Computed properties of Ti4S7O (P1)

This crystal was built from GeO2 (P41212) by replacing 87.5% of the O by S in an ordered pattern, then replacing Ge by Ti.

Structure relaxed by PBEsol in our DFT code. Also run on that structure: the hybrid HSE06 (VASP).

Computing times, on virtual CPUs of a shared AMD EPYC server
Method | k-points | One run
PBEsol (our DFT code) | 4×4×3 | 44 s on 1 CPU
MS1 (VASP) | 4×4×3 | not given
HSE06 (VASP) | 2×2×2 | not given
One run is the wall time to compute the 12-atom cell from scratch, at fixed geometry with those k-points, plus any analysis of its bands, orbitals and charges, which differs between methods.

The cell's proportions changed by 52% as it relaxed. The formation energy's elemental references include the S8 molecule.

The crystal is triclinic (P1). Its primitive cell in POSCAR format:
Ti4S7O
1.0
4.7519 0.0072 -0.0021
-0.0051 4.7846 -0.0451
-0.0234 0.054 9.9757
S O Ti
7 1 4
Direct
0.254 0.7286 0.4862
0.7564 0.7361 0.7293
0.7523 0.2328 0.9774
0.2471 0.25 0.2346
0.7634 0.7599 0.2638
0.2323 0.749 0.0099
0.2367 0.2634 0.7572
0.7455 0.2006 0.5466
0.2673 0.2576 0.0029
0.2849 0.7449 0.25
0.7514 0.8492 0.5024
0.7086 0.2281 0.7397

Band gap (eV): PBEsol gives 0.00, HSE06 gives 0.36
Formation energy (eV/atom): PBEsol gives −1.407
Volume per atom (Å³): PBEsol gives 18.90
Highest TO phonon at Γ (cm⁻¹): PBEsol gives 733

It has no band gap in PBEsol. r2SCAN in our DFT code has no result, as its relaxation didn't settle in 14 steps. The hybrid HISS in our DFT code has no result, as its relaxation didn't settle in 14 steps.

At 0 K, PBEsol finds it unstable, with imaginary vibration at the zone centre (down to 33i cm⁻¹). The machine-learned potential MACE-MPA-0 relaxes the crystal into a higher symmetry, or very nearly so.